Mg5SeTe4 (I-4)

Mg5SeTe4 was derived from Zn5SeTe4 (I-4; itself made from ZnTe by substitution) by replacing Zn by Mg.

How was it computed?
We optimised the atoms and lattice with plane-wave PBEsol in VASP, keeping the symmetry. For comparison we relaxed it with the machine-learned potential PET-OMat-S+D3(BJ).

Computing times, on virtual CPUs of a shared server
Method | k-points | One run
PBEsol (VASP) | 5×5×5 | 2 min on 1 CPU
PET-OMat-S+D3(BJ) | n/a | under 1 s on 1 CPU
One run is the wall time to compute the 10-atom cell from scratch, at fixed geometry with those k-points, plus any analysis of its bands, orbitals and charges, which differs between methods.

Spin-orbit coupling is left out of the properties listed below, though the crystal holds Te.

Where are the atoms?
The crystal is tetragonal (I-4). Its primitive cell in extended XYZ format, in Å:
10
Lattice="-5.0087 5.0087 3.1687 5.0087 -5.0087 3.1687 5.0087 5.0087 -3.1687" pbc="T T T"
Mg 3.103 -0.946 3.063
Mg 0 0 0
Mg 1.905 5.955 -0.106
Mg 4.063 1.905 0.106
Mg 0.946 3.103 3.275
Se 5.009 0 1.584
Te 6.019 2.964 -1.579
Te 2.964 3.999 1.579
Te 2.045 1.01 4.748
Te -1.01 2.045 1.589

What does the calculation predict?
Band gap (eV): PBEsol gives 2.28
Formation energy (eV/atom): PBEsol gives −0.895, PET-OMat-S+D3(BJ) gives −0.886
Volume per atom (Å³): PBEsol gives 31.80, PET-OMat-S+D3(BJ) gives 31.44
Bulk modulus (GPa): PET-OMat-S+D3(BJ) gives 39
Harmonic-mean electron mass (m_e): PBEsol gives 0.168
Harmonic-mean hole mass (m_e): PBEsol gives 0.44

In PBEsol the gap is direct; the valence edge is mainly Te p; the conduction edge is mainly Te s and Mg s.

What is known of its stability?
At 0 K, PET-OMat-S+D3(BJ) finds no imaginary vibration in a supercell of 80 atoms.